Relaxed structures: BaRuCdH6

In BaRuCdH6, every Ba atom was replaced by Ca or Sr. Each began in the structure of BaRuCdH6, and the atoms and the lattice relaxed within its symmetry.

BaRuCdH6 (Cm), relaxed in PBEsol (our DFT code):
{"group": "Cm", "cell": {"a": 8.265, "b": 5.003, "c": 5.094, "beta": 94.48}, "sites": [["Ba", "2a", 0.0013, 0, 0.9988], ["Cd", "2a", 0.1407, 0.5, 0.5111], ["H", "2a", 0.0893, 0, 0.4935], ["H", "2a", 0.4661, 0, 0.7494], ["H", "4b", 0.258, 0.2216, 0.7971], ["H", "4b", 0.3087, 0.2242, 0.3072], ["Ru", "2a", 0.2877, 0, 0.556]]}

BaRuCdH6 (Cm), relaxed in rev-vdW-DF2 (CP2K):
{"group": "Cm", "cell": {"a": 8.367, "b": 5.083, "c": 5.149, "beta": 94.46}, "sites": [["Ba", "2a", 0.4999, 0.5, 0.9987], ["Cd", "2a", 0.1398, 0.5, 0.5077], ["H", "2a", 0.0904, 0, 0.4927], ["H", "2a", 0.4662, 0, 0.7509], ["H", "4b", 0.2567, 0.2215, 0.7967], ["H", "4b", 0.3103, 0.2225, 0.3085], ["Ru", "2a", 0.288, 0, 0.557]]}

CaRuCdH6 (started in Cm), relaxed in PBEsol (our DFT code):
{"group": "F-43m", "cell": {"a": 6.916}, "sites": [["Ca", "4d", 0.25, 0.25, 0.75], ["Cd", "4c", 0.25, 0.25, 0.25], ["H", "24f", 0, 0, 0.2444], ["Ru", "4a", 0, 0, 0]]}

CaRuCdH6 (Cm), relaxed in rev-vdW-DF2 (CP2K):
{"group": "Cm", "cell": {"a": 8.567, "b": 4.947, "c": 4.947, "beta": 125.26}, "sites": [["Ca", "2a", 0.041, 0, 0.8631], ["Cd", "2a", 0.0409, 0.5, 0.3631], ["H", "2a", 0.0347, 0.5, 0.8567], ["H", "2a", 0.0472, 0, 0.3693], ["H", "4b", 0.2909, 0.2437, 0.3694], ["H", "4b", 0.2909, 0.2437, 0.8568], ["Ru", "2a", 0.2909, 0, 0.613]]}

SrRuCdH6 (started in Cm), relaxed in PBEsol (our DFT code) (doubtful: it relaxed to a cell whose proportions differ from the given one's by over 8%):
{"group": "R3m", "cell": {"a": 4.931, "c": 13.765}, "sites": [["Cd", "3a", 0, 0, 0.6822], ["H", "9b", 0.0067, 0.5034, 0.7162], ["H", "9b", 0.1829, 0.3657, 0.5662], ["Ru", "3a", 0, 0, 0.9801], ["Sr", "3a", 0, 0, 0.2094]]}

SrRuCdH6 (Cm), relaxed in rev-vdW-DF2 (CP2K):
{"group": "Cm", "cell": {"a": 8.664, "b": 5.002, "c": 5.4, "beta": 122.33}, "sites": [["Cd", "2a", 0.0739, 0.5, 0.4615], ["H", "2a", 0.0124, 0.5, 0.8263], ["H", "2a", 0.0475, 0, 0.3693], ["H", "4b", 0.2868, 0.2256, 0.8264], ["H", "4b", 0.2908, 0.2432, 0.3692], ["Ru", "2a", 0.2806, 0, 0.5821], ["Sr", "2a", 0.0489, 0, 0.887]]}

CaRuCdH6 (Cm), held on the lattice of BaRuCdH6, relaxed in r2SCAN (our DFT code):
{"group": "Cm", "cell": {"a": 8.355, "b": 5.063, "c": 5.177, "beta": 94.2}, "sites": [["Ca", "2a", 0.4672, 0.5, 0.8151], ["Cd", "2a", 0.1186, 0.5, 0.4965], ["H", "2a", 0.1212, 0, 0.3886], ["H", "2a", 0.4495, 0, 0.8155], ["H", "4b", 0.2233, 0.2227, 0.8053], ["H", "4b", 0.3627, 0.2358, 0.3997], ["Ru", "2a", 0.29, 0, 0.5917]]}

CaRuCdH6 (Cm), held on the lattice of BaRuCdH6, relaxed in PBEsol (our DFT code):
{"group": "Cm", "cell": {"a": 8.264, "b": 5.003, "c": 5.094, "beta": 94.48}, "sites": [["Ca", "2a", 0.4678, 0.5, 0.8168], ["Cd", "2a", 0.1196, 0.5, 0.497], ["H", "2a", 0.1168, 0, 0.3861], ["H", "2a", 0.4496, 0, 0.8189], ["H", "4b", 0.2255, 0.2206, 0.8122], ["H", "4b", 0.3621, 0.2377, 0.3924], ["Ru", "2a", 0.2894, 0, 0.5896]]}

CaRuCdH6 (Cm), held on the lattice of BaRuCdH6, relaxed in rev-vdW-DF2 (CP2K):
{"group": "Cm", "cell": {"a": 8.366, "b": 5.082, "c": 5.15, "beta": 94.46}, "sites": [["Ca", "2a", 0.4679, 0.5, 0.8214], ["Cd", "2a", 0.1188, 0.5, 0.4916], ["H", "2a", 0.1195, 0, 0.381], ["H", "2a", 0.4492, 0, 0.8213], ["H", "4b", 0.2248, 0.2207, 0.8125], ["H", "4b", 0.3619, 0.2361, 0.3934], ["Ru", "2a", 0.2895, 0, 0.5906]]}
